Relaxed structures: Ag3In

In strained Ag3In, one Ag atom in 24 (site 2 of 2) was replaced by Zn or Pt. All runs used one cell of 32 atoms, in which the atoms and the lattice normal to the strained plane relaxed.

Zn substituting for Ag (site 2 of 2) in Ag3In (Cmmm), under +0.5% of biaxial strain in the (110) plane, 1 in 24, relaxed in PBEsol (VASP):
{"group": "Immm", "cell": {"a": 8.317, "b": 11.628, "c": 11.763}, "sites": [["Ag", "2a", 0, 0, 0], ["Ag", "2b", 0, 0.5, 0.5], ["Ag", "2c", 0, 0, 0.5], ["Ag", "8l", 0, 0.2488, 0.2515], ["Ag", "16o", 0.2459, 0.376, 0.1238], ["Ag", "16o", 0.2498, 0.1253, 0.1253], ["In", "4g", 0, 0.249, 0], ["In", "4h", 0, 0.2491, 0.5], ["In", "4i", 0, 0, 0.2512], ["In", "4j", 0, 0.5, 0.2513], ["Zn", "2d", 0, 0.5, 0]]}

Pt substituting for Ag (site 2 of 2) in Ag3In (Cmmm), under +0.5% of biaxial strain in the (110) plane, 1 in 24, relaxed in PBEsol (VASP):
{"group": "Immm", "cell": {"a": 8.317, "b": 11.574, "c": 11.763}, "sites": [["Ag", "2a", 0, 0, 0], ["Ag", "2b", 0, 0.5, 0.5], ["Ag", "2c", 0, 0, 0.5], ["Ag", "8l", 0, 0.2495, 0.2505], ["Ag", "16o", 0.2483, 0.1247, 0.3754], ["Ag", "16o", 0.2498, 0.3752, 0.375], ["In", "4g", 0, 0.2561, 0], ["In", "4h", 0, 0.251, 0.5], ["In", "4i", 0, 0, 0.2488], ["In", "4j", 0, 0.5, 0.243], ["Pt", "2d", 0, 0.5, 0]]}
